Monoclinic Pb2OF5 from first principles

This crystal was built from Sn2OF5 (C2/m) by replacing Sn by Pb.

Method
We optimised the atoms and lattice with plane-wave PBEsol in GPAW, keeping the symmetry. We then ran the hybrid HSE06 (VASP) and mBJ (VASP) on the result. For comparison we relaxed it with the machine-learned potential SevenNet-l3i5.

Computing times, on virtual CPUs of a shared server
Method | k-points | One run
PBEsol (GPAW) | 5×5×4 | 7.2 min on 8 CPUs
mBJ (VASP) | 5×5×4 | not given
HSE06 (VASP) | 3×3×2 | not given
SevenNet-l3i5 | n/a | under 1 s on 1 CPU
One run is the wall time to compute the 16-atom cell from scratch, at fixed geometry with those k-points, plus any analysis of its bands, orbitals and charges, which differs between methods.

Spin-orbit coupling is left out of the properties listed below, though the crystal holds Pb. In PBEsol, the valence edge lies off the points of symmetry and was only roughly located, which at times puts the hole mass 10% or more off.

Properties
Property | Method and value
Band gap (eV) | PBEsol gives 0.95, HSE06 gives 1.83, mBJ gives 1.53
Formation energy (eV/atom) | PBEsol gives −1.827, SevenNet-l3i5 gives −1.853
Volume per atom (Å³) | PBEsol gives 15.54, SevenNet-l3i5 gives 17.01
Bulk modulus (GPa) | SevenNet-l3i5 gives 34
Harmonic-mean electron mass (m_e) | PBEsol gives 0.483, mBJ gives 0.521
Harmonic-mean hole mass (m_e) | PBEsol gives 1.44, mBJ gives 1.60

In PBEsol the gap is indirect; the valence edge is mainly F p and Pb s; the conduction edge is mainly F p and Pb s.

Stability
At 0 K, SevenNet-l3i5 finds no imaginary vibration in a supercell of 64 atoms.

Structure
The crystal is monoclinic, C2/m (No. 12), with a = 9.465 Å, b = 6.926 Å, c = 8.475 Å, β = 116.5°. Its sites are O 4h (0, 0.195, 1/2); F 4i (0.790, 0, 0.132), 4i (0.275, 0, 0.507), 4i (0.397, 0, 0.229), 8j (0.090, 0.212, 0.191); Pb 2b (0, 1/2, 0), 2d (0, 1/2, 1/2), 4i (0.025, 0, 0.315).